Relaxed structures: Pb3S2Se

One point defect at a time was put into Pb3S2Se: S vacancy; Se vacancy; Pb vacancy (next to 3 S and 3 Se). The perfect cell has 24 atoms. Its lattice was held, and the atoms relaxed.

A neutral S vacancy in Pb3S2Se (P-3m1), 24-atom cell, relaxed in PBEsol (Quantum ESPRESSO):
{"group": "P3m1", "cell": {"a": 8.434, "c": 10.326}, "sites": [["Pb", "1a", 0, 0, 0.6757], ["Pb", "1b", "1/3", "2/3", 0.325], ["Pb", "1c", "2/3", "1/3", 0], ["Pb", "3d", 0.1647, 0.3293, 0.0038], ["Pb", "3d", 0.3274, 0.1637, 0.3209], ["Pb", "3d", 0.5002, 0.0005, 0.6755], ["S", "1b", "1/3", "2/3", 0.8476], ["S", "3d", 0.3332, 0.1666, 0.8375], ["S", "3d", 0.5001, 0.0003, 0.1625], ["Se", "1c", "2/3", "1/3", 0.4898], ["Se", "3d", 0.1665, 0.3331, 0.4996]]}

A neutral S vacancy in Pb3S2Se (P-3m1), 24-atom cell, relaxed in PBE (CP2K):
{"group": "P3m1", "cell": {"a": 8.635, "c": 10.574}, "sites": [["Pb", "1a", 0, 0, 0.6751], ["Pb", "1b", "1/3", "2/3", 0.3261], ["Pb", "1c", "2/3", "1/3", 0.0001], ["Pb", "3d", 0.1656, 0.3312, 0.0029], ["Pb", "3d", 0.3293, 0.1646, 0.3228], ["Pb", "3d", 0.5003, 0.0006, 0.6749], ["S", "1b", "1/3", "2/3", 0.8462], ["S", "3d", 0.3331, 0.1666, 0.8371], ["S", "3d", 0.5, 0.0001, 0.1625], ["Se", "1c", "2/3", "1/3", 0.4912], ["Se", "3d", 0.1665, 0.333, 0.4993]]}

A neutral Se vacancy in Pb3S2Se (P-3m1), 24-atom cell, relaxed in PBEsol (Quantum ESPRESSO):
{"group": "P-3m1", "cell": {"a": 8.434, "c": 10.326}, "sites": [["Pb", "1a", 0, 0, 0], ["Pb", "2d", "1/3", "2/3", 0.6757], ["Pb", "3e", 0, 0.5, 0], ["Pb", "6i", 0.1625, 0.325, 0.3288], ["S", "2d", "1/3", "2/3", 0.174], ["S", "6i", 0.1669, 0.3337, 0.838], ["Se", "3f", 0, 0.5, 0.5]]}

A neutral Se vacancy in Pb3S2Se (P-3m1), 24-atom cell, relaxed in PBE (CP2K):
{"group": "P-3m1", "cell": {"a": 8.635, "c": 10.574}, "sites": [["Pb", "1a", 0, 0, 0], ["Pb", "2d", "1/3", "2/3", 0.6748], ["Pb", "3e", 0, 0.5, 0], ["Pb", "6i", 0.1633, 0.3267, 0.3286], ["S", "2d", "1/3", "2/3", 0.1728], ["S", "6i", 0.1667, 0.3335, 0.8374], ["Se", "3f", 0, 0.5, 0.5]]}

A neutral Pb vacancy (next to 3 S and 3 Se) in Pb3S2Se (P-3m1), 24-atom cell, relaxed in PBEsol (Quantum ESPRESSO):
{"group": "P3m1", "cell": {"a": 8.434, "c": 10.326}, "sites": [["Pb", "1b", "1/3", "2/3", 0.3348], ["Pb", "1c", "2/3", "1/3", 0.998], ["Pb", "3d", 0.166, 0.3319, 0.9965], ["Pb", "3d", 0.3296, 0.1648, 0.3269], ["Pb", "3d", 0.5013, 0.0026, 0.6754], ["S", "1a", 0, 0, 0.1602], ["S", "1b", "1/3", "2/3", 0.8349], ["S", "3d", 0.0094, 0.5047, 0.1634], ["S", "3d", 0.3509, 0.1754, 0.8413], ["Se", "1c", "2/3", "1/3", 0.4988], ["Se", "3d", 0.1669, 0.3339, 0.4958]]}

A neutral Pb vacancy (next to 3 S and 3 Se) in Pb3S2Se (P-3m1), 24-atom cell, relaxed in r2SCAN (VASP):
{"group": "P3m1", "cell": {"a": 8.521, "c": 10.432}, "sites": [["Pb", "1a", 0, 0, 0.9984], ["Pb", "1c", "2/3", "1/3", 0.3309], ["Pb", "3d", 0.0012, 0.5006, 0.9972], ["Pb", "3d", 0.1688, 0.3376, 0.3283], ["Pb", "3d", 0.3297, 0.1649, 0.6769], ["S", "1b", "1/3", "2/3", 0.1603], ["S", "1c", "2/3", "1/3", 0.8343], ["S", "3d", 0.1563, 0.3126, 0.8433], ["S", "3d", 0.3447, 0.1724, 0.1634], ["Se", "1a", 0, 0, 0.499], ["Se", "3d", 0.5035, 0.007, 0.4915]]}

A neutral Pb vacancy (next to 3 S and 3 Se) in Pb3S2Se (P-3m1), 24-atom cell, relaxed in PBE (CP2K):
{"group": "P3m1", "cell": {"a": 8.635, "c": 10.574}, "sites": [["Pb", "1a", 0, 0, 0.998], ["Pb", "1c", "2/3", "1/3", 0.3314], ["Pb", "3d", 0.0011, 0.5006, 0.9977], ["Pb", "3d", 0.1683, 0.3367, 0.3279], ["Pb", "3d", 0.3296, 0.1648, 0.6769], ["S", "1b", "1/3", "2/3", 0.1598], ["S", "1c", "2/3", "1/3", 0.8332], ["S", "3d", 0.1555, 0.3111, 0.8445], ["S", "3d", 0.3461, 0.173, 0.1644], ["Se", "1a", 0, 0, 0.4986], ["Se", "3d", 0.5048, 0.0096, 0.4898]]}
